Computed properties of Ru2CuAl3 (Amm2)

This crystal was built from Ag2CuAl3 (Pm; itself made from Al by substitution) by replacing Ag by Ru.

How was it computed?
We optimised the atoms and lattice with plane-wave r2SCAN in our DFT code, keeping the symmetry. For comparison we relaxed it with the hybrid HSE06 (our DFT code).

Computing times, on virtual CPUs of a shared AMD EPYC server
Method | k-points | One run
r2SCAN (our DFT code) | 7×12×6 | 75 s on 1 CPU
r2SCAN (VASP) | 7×12×6 | not given
r2SCAN+D3(BJ)-ATM (our DFT code) | 7×12×6 | 58 s on 1 CPU
HSE06 (our DFT code) | 6×10×5 | 96 s on 2 CPUs
One run is the wall time to compute the 6-atom cell from scratch, at fixed geometry with those k-points, plus any analysis of its bands, orbitals and charges, which differs between methods.

The cell's proportions changed by 50% as it relaxed. The plasma energy is the unscreened one, from the bands' slopes on the Fermi surface, which was sampled on a fine grid of its own, and not on the k-mesh. It is not the plasmon's energy, which is shifted by transitions between bands. Among metals that have been measured, Drude fits to optical data mostly come within 10% of such values for simple and noble metals. They are up to about 40% lower for transition metals and their compounds, and lower still for strongly correlated ones. The mean over directions is a root mean square. The product ρλ of resistivity and mean free path follows from the Fermi surface alone, which was sampled on a fine grid of its own, and not on the k-mesh. It assumes one mean free path λ for all electrons, and gives neither ρ nor λ by itself. The smaller it is, the less resistivity a thin film's or wire's surfaces add. As a guide to real films it is rough: among metals that have been measured, fits to resistivity against thickness match it for some, and are larger for most, at times tenfold. The mean over directions is a harmonic one. HSE06 tends to make a metal's bands too wide and its moments too large, so a GGA is often nearer to measurement.

What does the calculation predict?
Formation energy (eV/atom): r2SCAN gives −0.397, HSE06 gives −0.458
Volume per atom (Å³): r2SCAN gives 13.48, HSE06 gives 13.45
Drude plasma energy (mean over directions), in eV: r2SCAN gives 4.50
Resistivity times mean free path, ρλ (mean over directions), in 10⁻¹⁶ Ω m²: r2SCAN gives 13.4

It has no band gap in r2SCAN, and the states at the Fermi level are mainly Ru d. It has none in HSE06 either.

What is known of its stability?
At 0 K, PBEsol in our DFT code finds an imaginary vibration in a supercell of 384 atoms, which may only come from too few k-points, though HSE06 finds no imaginary vibration at the zone centre.

Where are the atoms?
The crystal is orthorhombic (Amm2). Its primitive cell in extended XYZ format, in Å:
6
Lattice="3.9671 0 -0.6803 0 3.2347 0 -0.9337 0 6.465" pbc="T T T"
Al 0.732 0 4.272
Al 2.677 1.617 3.702
Al 2.289 0 1.44
Cu 1.991 1.617 -0.298
Ru 3.003 0 5.606
Ru 0.393 1.617 2.292